ZrPd2Sb (P63/mmc)

ZrPd2Sb was modelled from ZrNi2Sb (P63/mmc) by replacing Ni by Pd.

r2SCAN: meta-GGA DFT (our DFT code), gave the structure
HSE06: hybrid DFT (our DFT code), relaxed for itself
PBEsol: plane-wave DFT (our DFT code), relaxed for itself
PBEsol+SOC: plane-wave DFT (VASP), at the r2SCAN geometry

Computing times, on virtual CPUs of a shared AMD EPYC server
Method | k-points | One run
r2SCAN (our DFT code) | 10×10×5 | 54 s on 1 CPU
PBEsol (our DFT code) | 10×10×5 | 31 s on 1 CPU
PBEsol+SOC (VASP) | 10×10×5 | not given
MS-B86bl (VASP) | 10×10×5 | not given
r2SCAN+rVV10 (our DFT code) | 10×10×5 | 32 s on 1 CPU
HSE06 (our DFT code) | 8×8×4 | 44 s on 6 CPUs
HSE12 (our DFT code) | 8×8×4 | 54 s on 6 CPUs
RPA@r2SCAN (VASP) | n/a | not given
One run is the wall time to compute the 8-atom cell from scratch, at fixed geometry with those k-points, plus any analysis of its bands, orbitals and charges, which differs between methods. The RPA's time for a cell covers about twenty starts of its program, on the primitive cell and several k-meshes, which count as one run.

HSE06 tends to make a metal's bands too wide and its moments too large, so a GGA is often nearer to measurement. The density of states is a broadened average over interpolated bands, and can be 20% or more from the value at the Fermi level itself.

Formation energy (eV/atom): r2SCAN gives −0.732, HSE06 gives −0.889, PBEsol gives −0.725
Volume per atom (Å³): r2SCAN gives 18.69, HSE06 gives 18.50, PBEsol gives 18.25
Bulk modulus (GPa): r2SCAN gives 149, PBEsol gives 156
Density of states at E_F (states/eV per atom): r2SCAN gives 0.57, HSE06 gives 0.46, PBEsol gives 0.63, PBEsol+SOC gives 0.63
Shear modulus (GPa): r2SCAN gives 41, PBEsol gives 44
Debye temperature from elasticity (K): r2SCAN gives 265, PBEsol gives 272
Highest phonon at Γ (cm⁻¹): PBEsol gives 196

It has no band gap in r2SCAN, and the states at the Fermi level are mainly Zr d and Pd d. It has none in HSE06 or HSE12 either.

At 0 K, PBEsol finds no imaginary vibration at the zone centre. The RPA's numerical error is about 5 meV per atom in a crystal with a clear gap and 15 in one without, or at times three times that, so it doesn't resolve smaller differences. In RPA@r2SCAN (VASP), at the r2SCAN geometry, this crystal's formation energy from the elements is −0.769 eV/atom.

{"space_group": "P63/mmc (No. 194)", "abc_angstrom": [4.45, 4.45, 8.72], "angles": [90, 90, 120], "sites": [["Pd", "4f", 0.6667, 0.3333, 0.0943], ["Zr", "2c", 0.3333, 0.6667, 0.25], ["Sb", "2a", 0, 0, 0]]}